Relaxed structures: CdTiO3

The amount of N in CdTiO3 was varied, by putting it in place of one O atom in cells of 20 and 10 atoms. In each cell the atoms and the lattice relaxed.

CdTiO3 (R-3), relaxed in PBEsol+U (SIESTA):
{"group": "R-3", "cell": {"a": 5.291, "c": 14.838}, "sites": [["Cd", "6c", 0, 0, 0.3659], ["O", "18f", 0.0145, 0.3913, 0.4255], ["Ti", "6c", 0, 0, 0.1532]]}

N substituting for O in CdTiO3 (R-3), 8.33% N, spin-polarized, relaxed in PBEsol (VASP):
20
Lattice="2.6222 -4.5566 0.0019 -2.6204 -4.5556 -0.015 2.5888 1.5037 -9.9305" pbc="T T T"
Cd 2.578 -4.575 -9.51
O 1.615 -2.817 -8.557
O 1.966 -0.065 -8.595
O 1.517 -6.256 -8.546
Ti -0.054 -3.09 -7.74
Ti 2.591 -1.566 -7.213
O 3.645 -2.879 -6.355
O 0.957 -1.717 -6.352
N 0.608 -4.467 -6.349
Cd 2.576 -4.568 -5.382
Cd 0.002 -3.037 -4.563
O 1.682 -5.856 -3.552
O -1.046 -4.764 -3.606
O 2.007 -3.094 -3.551
Ti 0 -6.08 -2.741
Ti 2.624 -4.553 -2.223
O 0.611 -7.546 -1.378
O 0.961 -4.81 -1.384
O 1.062 -1.307 -1.378
Cd 0.005 -3.037 -0.46

N substituting for O in CdTiO3 (R-3), 8.33% N, spin-polarized, relaxed in PBEsol+U (SIESTA):
20
Lattice="2.649 -4.6013 0.0025 -2.6452 -4.5991 -0.0178 2.6076 1.5153 -9.9157" pbc="T T T"
Cd 2.606 -4.619 -9.455
O 1.511 -6.321 -8.558
O 1.628 -2.849 -8.558
O 1.979 -0.089 -8.569
Ti -0.063 -3.1 -7.673
Ti 2.598 -1.582 -7.256
O 0.926 -1.769 -6.351
N 0.62 -4.53 -6.333
O 3.683 -2.915 -6.341
Cd 2.606 -4.619 -5.413
Cd 0.008 -3.063 -4.517
O -1.062 -4.8 -3.613
O 2.03 -3.13 -3.553
O 1.716 -5.902 -3.548
Ti 0.005 -6.134 -2.686
Ti 2.653 -4.594 -2.27
O 0.619 -7.6 -1.372
O 0.962 -4.857 -1.377
O 1.084 -1.319 -1.369
Cd 0.005 -3.059 -0.498

N substituting for O in CdTiO3 (R-3), 16.7% N, spin-polarized, relaxed in PBEsol (VASP):
10
Lattice="2.621 -4.5856 -0.0082 -2.6179 -4.5841 -0.049 -0.0398 3.0251 -4.9632" pbc="T T T"
Cd -0.032 -3.081 -4.604
O -1.089 -4.781 -3.639
O 1.966 -3.124 -3.6
O -0.974 -1.353 -3.57
Ti -0.047 -6.176 -2.799
Ti -0.015 -0.036 -2.246
O 0.973 -4.782 -1.405
N -1.985 -2.973 -1.409
O 1.042 -1.353 -1.39
Cd -0.022 -3.064 -0.44

N substituting for O in CdTiO3 (R-3), 16.7% N, spin-polarized, relaxed in PBEsol+U (SIESTA):
10
Lattice="2.6533 -4.6309 -0.0074 -2.6424 -4.6249 -0.0502 -0.0448 3.0532 -4.9544" pbc="T T T"
Cd -0.016 -3.103 -4.551
O -1.109 -4.824 -3.659
O 1.995 -3.17 -3.581
O -0.974 -1.363 -3.57
Ti -0.041 -6.204 -2.736
Ti -0.027 -0.033 -2.294
O 0.951 -4.853 -1.414
N -1.996 -3.008 -1.396
O 1.061 -1.365 -1.38
Cd -0.014 -3.091 -0.48
